Relaxed structures: IrPt2CoAl4

In IrPt2CoAl4, every Ir atom was replaced by Rh or Ag. Each began in the structure of IrPt2CoAl4, and the atoms and the lattice relaxed within its symmetry.

IrPt2CoAl4 (Cmmm), relaxed in r2SCAN (our DFT code):
{"group": "Cmmm", "cell": {"a": 6.725, "b": 8.014, "c": 3.989}, "sites": [["Al", "4e", 0.25, 0.25, 0], ["Al", "4h", 0.2462, 0.5, 0.5], ["Co", "2b", 0, 0.5, 0], ["Ir", "2a", 0, 0, 0], ["Pt", "4j", 0, 0.2573, 0.5]]}

IrPt2CoAl4 (Cmmm), relaxed in PBEsol (our DFT code):
{"group": "Cmmm", "cell": {"a": 6.718, "b": 7.999, "c": 3.981}, "sites": [["Al", "4e", 0.25, 0.25, 0], ["Al", "4h", 0.2453, 0.5, 0.5], ["Co", "2b", 0, 0.5, 0], ["Ir", "2a", 0, 0, 0], ["Pt", "4j", 0, 0.2562, 0.5]]}

IrPt2CoAl4 (Cmmm), relaxed in SG4 (VASP):
{"group": "Cmmm", "cell": {"a": 6.716, "b": 7.995, "c": 3.979}, "sites": [["Al", "4e", 0.25, 0.25, 0], ["Al", "4h", 0.2453, 0.5, 0.5], ["Co", "2b", 0, 0.5, 0], ["Ir", "2a", 0, 0, 0], ["Pt", "4j", 0, 0.256, 0.5]]}

Pt2RhCoAl4 (Cmmm), relaxed in PBEsol (our DFT code):
{"group": "Cmmm", "cell": {"a": 6.687, "b": 7.996, "c": 3.981}, "sites": [["Al", "4e", 0.25, 0.25, 0], ["Al", "4h", 0.2458, 0.5, 0.5], ["Co", "2b", 0, 0.5, 0], ["Pt", "4j", 0, 0.2551, 0.5], ["Rh", "2a", 0, 0, 0]]}

Pt2RhCoAl4 (Cmmm), relaxed in SG4 (VASP):
{"group": "Cmmm", "cell": {"a": 6.687, "b": 7.991, "c": 3.98}, "sites": [["Al", "4e", 0.25, 0.25, 0], ["Al", "4h", 0.2458, 0.5, 0.5], ["Co", "2b", 0, 0.5, 0], ["Pt", "4j", 0, 0.2549, 0.5], ["Rh", "2a", 0, 0, 0]]}

AgPt2CoAl4 (Cmmm), relaxed in PBEsol (our DFT code):
{"group": "Cmmm", "cell": {"a": 6.306, "b": 8.467, "c": 4.176}, "sites": [["Ag", "2a", 0, 0, 0], ["Al", "4e", 0.25, 0.25, 0], ["Al", "4h", 0.232, 0.5, 0.5], ["Co", "2b", 0, 0.5, 0], ["Pt", "4j", 0, 0.2545, 0.5]]}

AgPt2CoAl4 (Cmmm), relaxed in SG4 (VASP):
{"group": "Cmmm", "cell": {"a": 6.303, "b": 8.459, "c": 4.176}, "sites": [["Ag", "2a", 0, 0, 0], ["Al", "4e", 0.25, 0.25, 0], ["Al", "4h", 0.2325, 0.5, 0.5], ["Co", "2b", 0, 0.5, 0], ["Pt", "4j", 0, 0.2543, 0.5]]}
